Relaxed structures: Al2SiO5

In Al2SiO5, one Al atom in 8 (6-fold site) was replaced by Ni or In. All runs used one cell of 32 atoms, in which the atoms and the lattice relaxed.

Al2SiO5 (Pnnm), relaxed in HISS:
{"group": "Pnnm", "cell": {"a": 7.763, "b": 7.862, "c": 5.533}, "sites": [["Al", "4e", 0, 0, 0.2419], ["Al", "4g", 0.1298, 0.3613, 0], ["O", "4g", 0.0764, 0.137, 0.5], ["O", "4g", 0.0765, 0.1373, 0], ["O", "4g", 0.1027, 0.6, 0], ["O", "8h", 0.2299, 0.8661, 0.2394], ["Si", "4g", 0.2457, 0.7481, 0]]}

Ni substituting for Al (6-fold site) in Al2SiO5 (Pnnm), 1 in 8, spin-polarized, relaxed in HSE06:
32
Lattice="0 0 5.5556 7.8219 -0.0333 0 -0.0337 7.9161 0" pbc="T T T"
Al 0.995 2.869 0.015
O 7.009 3.128 0.017
O 0.779 4.755 0.017
Al 6.793 5.014 0.015
O 5.929 1.057 1.314
O 1.86 6.826 1.314
Ni 0 0 1.353
O 2.101 2.881 1.447
Al 3.894 3.941 1.429
O 5.687 5.002 1.447
O 3.098 0.772 2.797
O 0.576 1.105 2.793
Al 4.907 1.087 2.779
Si 1.991 1.949 2.78
O 4.474 2.857 2.778
O 3.314 5.026 2.778
Si 5.798 5.934 2.78
Al 2.881 6.796 2.779
O 7.213 6.777 2.793
O 4.69 7.111 2.797
O 2.078 2.882 4.115
Al 3.894 3.941 4.119
O 5.71 5.001 4.115
Al 0 0 4.195
O 6.014 1.055 4.214
O 1.774 6.828 4.214
O 0.61 1.065 5.538
Si 5.866 1.975 5.548
O 4.492 2.876 5.54
O 3.296 5.007 5.54
Si 1.922 5.907 5.548
O 7.178 6.818 5.538

Ni substituting for Al (6-fold site) in Al2SiO5 (Pnnm), 1 in 8, spin-polarized, relaxed in PBEsol:
32
Lattice="0 0 5.5788 7.8216 -0.0301 0 -0.0304 7.932 0" pbc="T T T"
Al 1 2.875 0.017
O 7.01 3.14 0.018
O 0.781 4.762 0.018
Al 6.791 5.027 0.017
O 5.94 1.047 1.322
O 1.851 6.855 1.322
Ni 0 0 1.362
Al 3.896 3.951 1.434
O 2.112 2.901 1.45
O 5.679 5.001 1.45
O 3.097 0.771 2.808
O 0.561 1.125 2.805
Al 4.913 1.088 2.792
Si 1.991 1.961 2.789
O 4.481 2.861 2.791
O 3.31 5.041 2.791
Si 5.8 5.941 2.789
Al 2.878 6.814 2.792
O 7.23 6.777 2.805
O 4.694 7.131 2.808
O 2.084 2.899 4.133
Al 3.896 3.951 4.137
O 5.707 5.003 4.133
Al 0 0 4.211
O 6.025 1.046 4.229
O 1.766 6.856 4.229
O 0.622 1.069 5.558
Si 5.873 1.972 5.57
O 4.486 2.872 5.564
O 3.305 5.03 5.564
Si 1.918 5.93 5.57
O 7.17 6.833 5.558

Ni substituting for Al (6-fold site) in Al2SiO5 (Pnnm), 1 in 8, spin-polarized, relaxed in r2SCAN:
32
Lattice="0 0 5.5605 7.8167 -0.0295 0 -0.0299 7.9171 0" pbc="T T T"
Al 0.998 2.872 0.016
O 7.005 3.129 0.019
O 0.782 4.759 0.019
Al 6.789 5.016 0.016
O 5.927 1.053 1.315
O 1.859 6.834 1.315
Ni 0 0 1.353
O 2.105 2.887 1.448
Al 3.893 3.944 1.43
O 5.682 5.001 1.448
O 3.094 0.776 2.801
O 0.567 1.119 2.8
Al 4.906 1.088 2.783
Si 1.985 1.954 2.782
O 4.482 2.86 2.781
O 3.305 5.028 2.781
Si 5.801 5.933 2.782
Al 2.881 6.8 2.783
O 7.22 6.769 2.8
O 4.693 7.112 2.801
O 2.081 2.89 4.118
Al 3.893 3.944 4.122
O 5.706 4.998 4.118
Al 0 0 4.197
O 6.015 1.053 4.217
O 1.772 6.834 4.217
O 0.626 1.067 5.534
O 4.486 2.872 5.545
O 3.301 5.015 5.545
O 7.161 6.821 5.534
Si 5.861 1.974 5.553
Si 1.925 5.914 5.553

Ni substituting for Al (6-fold site) in Al2SiO5 (Pnnm), 1 in 8, spin-polarized, relaxed in HISS:
32
Lattice="0 0 5.5314 7.7927 -0.0326 0 -0.0331 7.8825 0" pbc="T T T"
Al 0.993 2.858 0.014
O 6.982 3.113 0.015
O 0.777 4.737 0.015
Al 6.767 4.992 0.014
Ni 0 0 1.348
O 5.909 1.053 1.309
O 1.85 6.797 1.309
O 2.095 2.868 1.441
Al 3.88 3.925 1.422
O 5.665 4.982 1.441
O 3.086 0.771 2.785
O 0.579 1.096 2.777
Al 4.89 1.081 2.767
Si 1.982 1.941 2.767
O 4.46 2.845 2.766
O 3.3 5.005 2.766
Si 5.777 5.909 2.767
Al 2.869 6.769 2.767
O 7.181 6.754 2.777
O 4.673 7.078 2.785
O 2.072 2.868 4.096
Al 3.88 3.925 4.101
O 5.688 4.982 4.096
Al 0 0 4.177
O 5.994 1.05 4.197
O 1.765 6.8 4.197
O 0.603 1.06 5.519
Si 5.844 1.967 5.525
O 4.479 2.863 5.516
O 3.281 4.987 5.516
Si 1.915 5.883 5.525
O 7.157 6.79 5.519

In substituting for Al (6-fold site) in Al2SiO5 (Pnnm), 1 in 8, relaxed in HSE06:
32
Lattice="0 0 5.6877 7.8303 -0.051 0 -0.0518 7.9582 0" pbc="T T T"
O 7.001 3.131 0.018
O 0.778 4.776 0.018
O 5.876 1.088 1.329
O 1.903 6.819 1.329
In 0 0 1.395
O 2.078 2.887 1.499
Al 3.889 3.954 1.463
O 5.7 5.02 1.499
O 4.44 2.857 2.832
O 3.339 5.051 2.832
O 3.084 0.767 2.866
Al 4.889 1.094 2.85
Si 2.021 2.005 2.886
Si 5.758 5.902 2.886
Al 2.889 6.813 2.85
O 4.695 7.14 2.866
O 0.598 1.189 2.986
O 7.18 6.718 2.986
O 2.143 2.966 4.208
Al 3.889 3.954 4.209
O 5.635 4.941 4.208
Al 0 0 4.306
O 5.968 1.074 4.324
O 1.81 6.834 4.324
O 0.662 1.149 5.535
O 7.117 6.758 5.535
Si 5.834 1.996 5.665
Al 1.02 2.904 5.672
O 4.472 2.895 5.676
O 3.307 5.012 5.676
Al 6.759 5.003 5.672
Si 1.944 5.911 5.665

In substituting for Al (6-fold site) in Al2SiO5 (Pnnm), 1 in 8, relaxed in PBEsol:
32
Lattice="0 0 5.7106 7.8309 -0.0517 0 -0.0523 7.981 0" pbc="T T T"
O 7.004 3.139 0.022
O 0.775 4.79 0.022
O 5.875 1.08 1.334
O 1.904 6.849 1.334
In 0 0 1.402
O 2.087 2.908 1.502
Al 3.889 3.965 1.466
O 5.692 5.021 1.502
O 4.436 2.86 2.844
O 3.342 5.069 2.844
O 3.081 0.764 2.881
Al 4.894 1.094 2.863
Si 2.025 2.019 2.896
Si 5.753 5.91 2.896
Al 2.885 6.835 2.863
O 4.697 7.165 2.881
O 0.586 1.208 2.998
O 7.192 6.722 2.998
O 2.144 2.987 4.226
Al 3.889 3.965 4.228
O 5.635 4.942 4.226
Al 0 0 4.322
O 5.98 1.066 4.339
O 1.798 6.864 4.339
O 0.673 1.151 5.557
O 7.106 6.778 5.557
Si 5.837 1.993 5.686
Al 1.023 2.914 5.697
O 4.464 2.895 5.697
O 3.315 5.035 5.697
Al 6.756 5.016 5.697
Si 1.941 5.936 5.686

In substituting for Al (6-fold site) in Al2SiO5 (Pnnm), 1 in 8, relaxed in r2SCAN:
32
Lattice="0 0 5.6914 7.8253 -0.0462 0 -0.0468 7.96 0" pbc="T T T"
O 6.998 3.132 0.021
O 0.781 4.782 0.021
O 5.87 1.085 1.329
O 1.908 6.829 1.329
In 0 0 1.395
O 2.081 2.893 1.5
Al 3.889 3.957 1.464
O 5.698 5.021 1.5
O 4.449 2.861 2.833
O 3.33 5.053 2.833
O 3.079 0.772 2.871
Al 4.888 1.096 2.853
Si 2.013 2.01 2.888
Si 5.765 5.904 2.888
Al 2.891 6.818 2.853
O 4.7 7.142 2.871
O 0.587 1.2 2.988
O 7.191 6.714 2.988
O 2.143 2.973 4.21
Al 3.889 3.957 4.211
O 5.635 4.94 4.21
Al 0 0 4.308
O 5.971 1.073 4.326
O 1.808 6.841 4.326
O 0.675 1.147 5.536
O 7.103 6.766 5.536
Si 5.83 1.996 5.668
Al 1.022 2.906 5.677
O 4.465 2.893 5.678
O 3.313 5.021 5.678
Al 6.756 5.008 5.677
Si 1.949 5.918 5.668

In substituting for Al (6-fold site) in Al2SiO5 (Pnnm), 1 in 8, relaxed in HISS:
32
Lattice="0 0 5.6628 7.8014 -0.0464 0 -0.0472 7.9239 0" pbc="T T T"
O 6.976 3.12 0.017
O 0.779 4.758 0.017
O 5.861 1.086 1.323
O 1.893 6.792 1.323
In 0 0 1.389
O 2.073 2.874 1.494
Al 3.877 3.939 1.456
O 5.681 5.003 1.494
Al 4.874 1.09 2.838
O 4.43 2.847 2.819
O 3.324 5.03 2.819
Al 2.88 6.787 2.838
O 3.073 0.769 2.853
Si 2.011 1.997 2.873
Si 5.743 5.881 2.873
O 4.681 7.108 2.853
O 0.6 1.181 2.97
O 7.154 6.696 2.97
O 2.139 2.952 4.188
Al 3.877 3.939 4.191
O 5.616 4.925 4.188
Al 0 0 4.287
O 5.95 1.071 4.307
O 1.804 6.806 4.307
O 0.658 1.145 5.513
O 7.097 6.733 5.513
Si 5.816 1.99 5.64
Al 1.019 2.892 5.647
Al 6.735 4.985 5.647
Si 1.938 5.888 5.64
O 4.46 2.884 5.652
O 3.294 4.994 5.652
